Relaxed structures: Hf2VSe4Te2

Hydrostatic pressure was applied to Hf2VSe4Te2. The atoms and the lattice relaxed at each pressure.

Hf2VSe4Te2 (C2/m), spin-polarized, relaxed in r2SCAN+D3(BJ) (VASP):
{"group": "C2/m", "cell": {"a": 14.475, "b": 3.714, "c": 8.942, "beta": 107.31}, "sites": [["Hf", "4i", 0.1568, 0.5, 0.3111], ["Se", "4i", 0.0283, 0.5, 0.8198], ["Se", "4i", 0.1863, 0, 0.1265], ["Te", "4i", 0.1334, 0, 0.5442], ["V", "2a", 0, 0, 0]]}

Hf2VSe4Te2 (C2/m), spin-polarized, relaxed in rev-vdW-DF2 (VASP):
{"group": "C2/m", "cell": {"a": 14.443, "b": 3.685, "c": 8.888, "beta": 107.75}, "sites": [["Hf", "4i", 0.1566, 0.5, 0.3124], ["Se", "4i", 0.0307, 0.5, 0.8201], ["Se", "4i", 0.1866, 0, 0.1229], ["Te", "4i", 0.1319, 0, 0.5481], ["V", "2a", 0, 0, 0]]}

Hf2VSe4Te2 (C2/m), at 1.5 GPa, spin-polarized, relaxed in r2SCAN+D3(BJ) (VASP):
{"group": "C2/m", "cell": {"a": 14.12, "b": 3.68, "c": 8.81, "beta": 106.32}, "sites": [["Hf", "4i", 0.1568, 0.5, 0.31], ["Se", "4i", 0.0313, 0.5, 0.8181], ["Se", "4i", 0.1894, 0, 0.1236], ["Te", "4i", 0.1311, 0, 0.5455], ["V", "2a", 0, 0, 0]]}

Hf2VSe4Te2 (C2/m), at 1.5 GPa, spin-polarized, relaxed in rev-vdW-DF2 (VASP):
{"group": "C2/m", "cell": {"a": 14.111, "b": 3.655, "c": 8.751, "beta": 106.91}, "sites": [["Hf", "4i", 0.1566, 0.5, 0.3118], ["Se", "4i", 0.0336, 0.5, 0.8182], ["Se", "4i", 0.1894, 0, 0.1203], ["Te", "4i", 0.1297, 0, 0.5496], ["V", "2a", 0, 0, 0]]}

Hf2VSe4Te2 (C2/m), at 3 GPa, spin-polarized, relaxed in r2SCAN+D3(BJ) (VASP):
{"group": "C2/m", "cell": {"a": 13.904, "b": 3.65, "c": 8.711, "beta": 105.89}, "sites": [["Hf", "4i", 0.1568, 0.5, 0.3098], ["Se", "4i", 0.0334, 0.5, 0.8169], ["Se", "4i", 0.1913, 0, 0.1218], ["Te", "4i", 0.1297, 0, 0.5469], ["V", "2a", 0, 0, 0]]}

Hf2VSe4Te2 (C2/m), at 3 GPa, spin-polarized, relaxed in rev-vdW-DF2 (VASP):
{"group": "C2/m", "cell": {"a": 13.907, "b": 3.626, "c": 8.654, "beta": 106.57}, "sites": [["Hf", "4i", 0.1566, 0.5, 0.3116], ["Se", "4i", 0.0355, 0.5, 0.817], ["Se", "4i", 0.1912, 0, 0.1186], ["Te", "4i", 0.1283, 0, 0.551], ["V", "2a", 0, 0, 0]]}

Hf2VSe4Te2 (C2/m), at 6 GPa, spin-polarized, relaxed in r2SCAN+D3(BJ) (VASP):
{"group": "C2/m", "cell": {"a": 13.614, "b": 3.597, "c": 8.566, "beta": 105.55}, "sites": [["Hf", "4i", 0.1567, 0.5, 0.3097], ["Se", "4i", 0.0364, 0.5, 0.8154], ["Se", "4i", 0.1938, 0, 0.1193], ["Te", "4i", 0.1278, 0, 0.5492], ["V", "2a", 0, 0, 0]]}

Hf2VSe4Te2 (C2/m), at 6 GPa, spin-polarized, relaxed in rev-vdW-DF2 (VASP):
{"group": "C2/m", "cell": {"a": 13.639, "b": 3.568, "c": 8.513, "beta": 106.45}, "sites": [["Hf", "4i", 0.1566, 0.5, 0.3118], ["Se", "4i", 0.0382, 0.5, 0.8155], ["Se", "4i", 0.1938, 0, 0.1162], ["Te", "4i", 0.1264, 0, 0.5534], ["V", "2a", 0, 0, 0]]}
